Relaxed structures: ZnGeN2

A uniaxial stress strained ZnGeN2 along [100]. Positive strain is tensile. The atoms and the rest of the lattice relaxed, so that the only stress is the imposed one.

ZnGeN2 (Pna21), +0.75% uniaxial strain along [100], relaxed in r2SCAN (VASP):
{"group": "Pna2_1", "cell": {"a": 5.494, "b": 6.417, "c": 5.188}, "sites": [["Ge", "4a", 0.0766, 0.6256, 0.9998], ["N", "4a", 0.0668, 0.6102, 0.3592], ["N", "4a", 0.0993, 0.1403, 0.3924], ["Zn", "4a", 0.0844, 0.1242, 0.9987]]}

ZnGeN2 (Pna21), +0.75% uniaxial strain along [100], relaxed in PBEsol (GPAW):
{"group": "Pna2_1", "cell": {"a": 5.5, "b": 6.403, "c": 5.191}, "sites": [["Ge", "4a", 0.0775, 0.6257, 0.9997], ["N", "4a", 0.0688, 0.6125, 0.3613], ["N", "4a", 0.0973, 0.138, 0.3897], ["Zn", "4a", 0.0847, 0.1243, 0.9992]]}

ZnGeN2 (Pna21), +1.5% uniaxial strain along [100], relaxed in r2SCAN (VASP):
{"group": "Pna2_1", "cell": {"a": 5.535, "b": 6.4, "c": 5.183}, "sites": [["Ge", "4a", 0.0765, 0.6258, 0.9997], ["N", "4a", 0.0674, 0.6104, 0.3595], ["N", "4a", 0.1007, 0.1403, 0.3925], ["Zn", "4a", 0.0851, 0.1238, 0.9983]]}

ZnGeN2 (Pna21), +1.5% uniaxial strain along [100], relaxed in PBEsol (GPAW):
{"group": "Pna2_1", "cell": {"a": 5.541, "b": 6.387, "c": 5.185}, "sites": [["Ge", "4a", 0.0774, 0.626, 0.9995], ["N", "4a", 0.0695, 0.6126, 0.3617], ["N", "4a", 0.0987, 0.1379, 0.39], ["Zn", "4a", 0.0853, 0.124, 0.9988]]}

ZnGeN2 (Pna21), +2.25% uniaxial strain along [100], relaxed in r2SCAN (VASP):
{"group": "Pna2_1", "cell": {"a": 5.576, "b": 6.385, "c": 5.177}, "sites": [["Ge", "4a", 0.0764, 0.626, 0.9995], ["N", "4a", 0.0679, 0.6106, 0.3599], ["N", "4a", 0.102, 0.1403, 0.3927], ["Zn", "4a", 0.0857, 0.1234, 0.9979]]}

ZnGeN2 (Pna21), +2.25% uniaxial strain along [100], relaxed in PBEsol (GPAW):
{"group": "Pna2_1", "cell": {"a": 5.582, "b": 6.371, "c": 5.179}, "sites": [["Ge", "4a", 0.0774, 0.6262, 0.9993], ["N", "4a", 0.0702, 0.6128, 0.3621], ["N", "4a", 0.1001, 0.1379, 0.3902], ["Zn", "4a", 0.0859, 0.1238, 0.9984]]}

ZnGeN2 (Pna21), +2.25% uniaxial strain along [100], other dimensions held, relaxed in r2SCAN (VASP):
{"group": "Pna2_1", "cell": {"a": 5.576, "b": 6.434, "c": 5.193}, "sites": [["Ge", "4a", 0.0762, 0.6259, 0.9994], ["N", "4a", 0.0672, 0.6101, 0.3596], ["N", "4a", 0.1015, 0.1406, 0.393], ["Zn", "4a", 0.0854, 0.1238, 0.9979]]}

ZnGeN2 (Pna21), +2.25% uniaxial strain along [100], other dimensions held, relaxed in PBEsol (GPAW):
{"group": "Pna2_1", "cell": {"a": 5.582, "b": 6.42, "c": 5.197}, "sites": [["Ge", "4a", 0.0771, 0.6261, 0.9993], ["N", "4a", 0.0692, 0.6123, 0.3618], ["N", "4a", 0.0995, 0.1383, 0.3906], ["Zn", "4a", 0.0856, 0.124, 0.9983]]}
